Relaxed structures: CaSbAsO6

In CaSbAsO6, every Sb atom was replaced by P or Bi. Each began in the structure of CaSbAsO6, and the atoms and the lattice relaxed within its symmetry.

CaSbAsO6 (P312), relaxed in HSE06 (VASP):
{"group": "P312", "cell": {"a": 5.051, "c": 5.092}, "sites": [["As", "1b", 0, 0, 0.5], ["Ca", "1c", "1/3", "2/3", 0], ["O", "6l", 0.3124, 0.0289, 0.2934], ["Sb", "1f", "2/3", "1/3", 0.5]]}

CaSbAsO6 (P312), relaxed in revTPSS (VASP):
{"group": "P312", "cell": {"a": 5.087, "c": 5.12}, "sites": [["As", "1b", 0, 0, 0.5], ["Ca", "1c", "1/3", "2/3", 0], ["O", "6l", 0.3133, 0.0285, 0.2901], ["Sb", "1f", "2/3", "1/3", 0.5]]}

CaPAsO6 (P312), relaxed in PBEsol (GPAW):
{"group": "P312", "cell": {"a": 4.721, "c": 5.071}, "sites": [["As", "1b", 0, 0, 0.5], ["Ca", "1c", "1/3", "2/3", 0], ["O", "6l", 0.3524, 0.0544, 0.3029], ["P", "1f", "2/3", "1/3", 0.5]]}

CaPAsO6 (P312), relaxed in r2SCAN (VASP):
{"group": "P312", "cell": {"a": 4.695, "c": 5.092}, "sites": [["As", "1b", 0, 0, 0.5], ["Ca", "1c", "1/3", "2/3", 0], ["O", "6l", 0.3517, 0.0549, 0.3061], ["P", "1f", "2/3", "1/3", 0.5]]}

CaPAsO6 (P312), relaxed in revTPSS (VASP):
{"group": "P312", "cell": {"a": 4.724, "c": 5.132}, "sites": [["As", "1b", 0, 0, 0.5], ["Ca", "1c", "1/3", "2/3", 0], ["O", "6l", 0.3527, 0.0547, 0.3051], ["P", "1f", "2/3", "1/3", 0.5]]}

CaBiAsO6 (P312), relaxed in HSE06 (VASP):
{"group": "P312", "cell": {"a": 5.19, "c": 5.064}, "sites": [["As", "1b", 0, 0, 0.5], ["Bi", "1f", "2/3", "1/3", 0.5], ["Ca", "1c", "1/3", "2/3", 0], ["O", "6l", 0.2987, 0.0185, 0.2891]]}

CaBiAsO6 (P312), relaxed in PBEsol (GPAW):
{"group": "P312", "cell": {"a": 5.217, "c": 5.021}, "sites": [["As", "1b", 0, 0, 0.5], ["Bi", "1f", "2/3", "1/3", 0.5], ["Ca", "1c", "1/3", "2/3", 0], ["O", "6l", 0.2989, 0.0172, 0.283]]}

CaBiAsO6 (P312), relaxed in revTPSS (VASP):
{"group": "P312", "cell": {"a": 5.249, "c": 5.087}, "sites": [["As", "1b", 0, 0, 0.5], ["Bi", "1f", "2/3", "1/3", 0.5], ["Ca", "1c", "1/3", "2/3", 0], ["O", "6l", 0.2966, 0.016, 0.2845]]}

CaPAsO6 (P312), held on the lattice of CaSbAsO6, relaxed in HSE06 (VASP):
{"group": "P312", "cell": {"a": 5.051, "c": 5.092}, "sites": [["As", "1b", 0, 0, 0.5], ["Ca", "1c", "1/3", "2/3", 0], ["O", "6l", 0.3534, 0.0656, 0.3077], ["P", "1f", "2/3", "1/3", 0.5]]}

CaPAsO6 (P312), held on the lattice of CaSbAsO6, relaxed in PBEsol (GPAW):
{"group": "P312", "cell": {"a": 5.068, "c": 5.052}, "sites": [["As", "1b", 0, 0, 0.5], ["Ca", "1c", "1/3", "2/3", 0], ["O", "6l", 0.3548, 0.0645, 0.3025], ["P", "1f", "2/3", "1/3", 0.5]]}

CaPAsO6 (P312), held on the lattice of CaSbAsO6, relaxed in r2SCAN (VASP):
{"group": "P312", "cell": {"a": 5.059, "c": 5.068}, "sites": [["As", "1b", 0, 0, 0.5], ["Ca", "1c", "1/3", "2/3", 0], ["O", "6l", 0.3538, 0.065, 0.305], ["P", "1f", "2/3", "1/3", 0.5]]}

CaPAsO6 (P312), held on the lattice of CaSbAsO6, relaxed in revTPSS (VASP):
{"group": "P312", "cell": {"a": 5.087, "c": 5.12}, "sites": [["As", "1b", 0, 0, 0.5], ["Ca", "1c", "1/3", "2/3", 0], ["O", "6l", 0.3553, 0.0652, 0.3047], ["P", "1f", "2/3", "1/3", 0.5]]}
